Relaxed structures: HfTiO4

In HfTiO4, every Ti atom was replaced by Zr, Nb or Sn. Each began in the structure of HfTiO4, and the atoms and the lattice relaxed within its symmetry.

HfNbO4 (P-4m2), held on the lattice of HfTiO4, relaxed in PBEsol (GPAW):
{"group": "P-4m2", "cell": {"a": 3.477, "c": 5.118}, "sites": [["Hf", "1a", 0, 0, 0], ["Nb", "1c", 0.5, 0.5, 0.5], ["O", "2g", 0, 0.5, 0.2117], ["O", "2g", 0, 0.5, 0.7004]]}
